Relaxed structures: Sr2SnO2S2

In Sr2SnO2S2, every Sn atom was replaced by Ge or Pb. Each began in the structure of Sr2SnO2S2, and the atoms and the lattice relaxed within its symmetry.

Sr2SnO2S2 (C2/m), relaxed in r2SCAN (VASP):
{"group": "C2/m", "cell": {"a": 12.176, "b": 3.831, "c": 7.024, "beta": 121.19}, "sites": [["O", "4i", 0.1811, 0, 0.0751], ["S", "4i", 0.0544, 0.5, 0.2994], ["Sn", "2a", 0, 0, 0], ["Sr", "4i", 0.1879, 0, 0.7273]]}

Sr2SnO2S2 (C2/m), relaxed in PBEsol (VASP):
{"group": "C2/m", "cell": {"a": 12.1, "b": 3.805, "c": 6.957, "beta": 121.02}, "sites": [["O", "4i", 0.1827, 0, 0.0766], ["S", "4i", 0.0538, 0.5, 0.3011], ["Sn", "2a", 0, 0, 0], ["Sr", "4i", 0.1876, 0, 0.7266]]}

Sr2SnO2S2 (C2/m), relaxed in PBEsol+D3 (SIESTA):
{"group": "C2/m", "cell": {"a": 12.045, "b": 3.799, "c": 6.951, "beta": 120.82}, "sites": [["O", "4i", 0.1852, 0, 0.0775], ["S", "4i", 0.0539, 0.5, 0.3033], ["Sn", "2a", 0, 0, 0], ["Sr", "4i", 0.1868, 0, 0.7261]]}

Sr2GeO2S2 (C2/m), unstable to distortion according to a learned potential, relaxed in PBEsol (VASP):
{"group": "C2/m", "cell": {"a": 11.455, "b": 3.725, "c": 6.854, "beta": 120.07}, "sites": [["Ge", "2a", 0, 0, 0], ["O", "4i", 0.1725, 0, 0.0715], ["S", "4i", 0.049, 0.5, 0.2898], ["Sr", "4i", 0.1854, 0, 0.7197]]}

Sr2GeO2S2 (C2/m), unstable to distortion according to a learned potential, relaxed in PBEsol+D3 (SIESTA):
{"group": "C2/m", "cell": {"a": 11.432, "b": 3.717, "c": 6.841, "beta": 119.96}, "sites": [["Ge", "2a", 0, 0, 0], ["O", "4i", 0.1753, 0, 0.0721], ["S", "4i", 0.0496, 0.5, 0.2915], ["Sr", "4i", 0.1849, 0, 0.7194]]}

Sr2PbO2S2 (C2/m), relaxed in r2SCAN (VASP):
{"group": "C2/m", "cell": {"a": 12.327, "b": 3.916, "c": 7.131, "beta": 121.39}, "sites": [["O", "4i", 0.1874, 0, 0.077], ["Pb", "2a", 0, 0, 0], ["S", "4i", 0.0574, 0.5, 0.3103], ["Sr", "4i", 0.1877, 0, 0.7271]]}

Sr2PbO2S2 (C2/m), relaxed in PBEsol (VASP):
{"group": "C2/m", "cell": {"a": 12.274, "b": 3.879, "c": 7.054, "beta": 121.21}, "sites": [["O", "4i", 0.189, 0, 0.079], ["Pb", "2a", 0, 0, 0], ["S", "4i", 0.056, 0.5, 0.3112], ["Sr", "4i", 0.1874, 0, 0.7271]]}

Sr2GeO2S2 (C2/m), held on the lattice of Sr2SnO2S2, relaxed in r2SCAN (VASP):
{"group": "C2/m", "cell": {"a": 12.176, "b": 3.831, "c": 7.024, "beta": 121.19}, "sites": [["Ge", "2a", 0, 0, 0], ["O", "4i", 0.1647, 0, 0.0649], ["S", "4i", 0.0523, 0.5, 0.2879], ["Sr", "4i", 0.1931, 0, 0.7276]]}

Sr2GeO2S2 (C2/m), held on the lattice of Sr2SnO2S2, relaxed in PBEsol (VASP):
{"group": "C2/m", "cell": {"a": 12.1, "b": 3.805, "c": 6.957, "beta": 121.02}, "sites": [["Ge", "2a", 0, 0, 0], ["O", "4i", 0.1664, 0, 0.066], ["S", "4i", 0.0519, 0.5, 0.2883], ["Sr", "4i", 0.193, 0, 0.7274]]}
